Relaxed structures: Sc3GaN4

The amount of S in Sc3GaN4 was varied, by putting it in place of one N atom (next to 3 Ga and 3 Sc) in cells of 32 and 8 atoms. In each cell the atoms and the lattice relaxed.

S substituting for N (next to 3 Ga and 3 Sc) in Sc3GaN4 (R-3m), 6.25% S, relaxed in PBE (VASP):
{"group": "R3m", "cell": {"a": 6.393, "c": 31.088}, "sites": [["Ga", "3a", 0, 0, 0.9994], ["Ga", "9b", 0.027, 0.5135, 0.0034], ["N", "3a", 0, 0, 0.1241], ["N", "3a", 0, 0, 0.3736], ["N", "3a", 0, 0, 0.8746], ["N", "9b", 0.0001, 0.5001, 0.8756], ["N", "9b", 0.0002, 0.5001, 0.1237], ["N", "9b", 0.1671, 0.3343, 0.9611], ["N", "9b", 0.1683, 0.3366, 0.7069], ["S", "3a", 0, 0, 0.6299], ["Sc", "3a", 0, 0, 0.2519], ["Sc", "3a", 0, 0, 0.4993], ["Sc", "3a", 0, 0, 0.7477], ["Sc", "9b", 0.0047, 0.5023, 0.7494], ["Sc", "9b", 0.1677, 0.3355, 0.8321], ["Sc", "9b", 0.174, 0.348, 0.581]]}

S substituting for N (next to 3 Ga and 3 Sc) in Sc3GaN4 (R-3m), 25% S, relaxed in PBE (VASP):
8
Lattice="-1.6221 2.8096 0 1.6221 2.8096 0 1.6221 -0.9365 -11.0381" pbc="T T T"
Ga 0 1.873 -10.61
N 1.622 0.937 -9.605
Sc 1.622 2.81 -8.14
N 0 1.873 -6.962
Sc 1.622 0.937 -5.623
N 1.622 2.81 -4.295
Sc 0 1.873 -3.127
S 0 3.746 -1.309
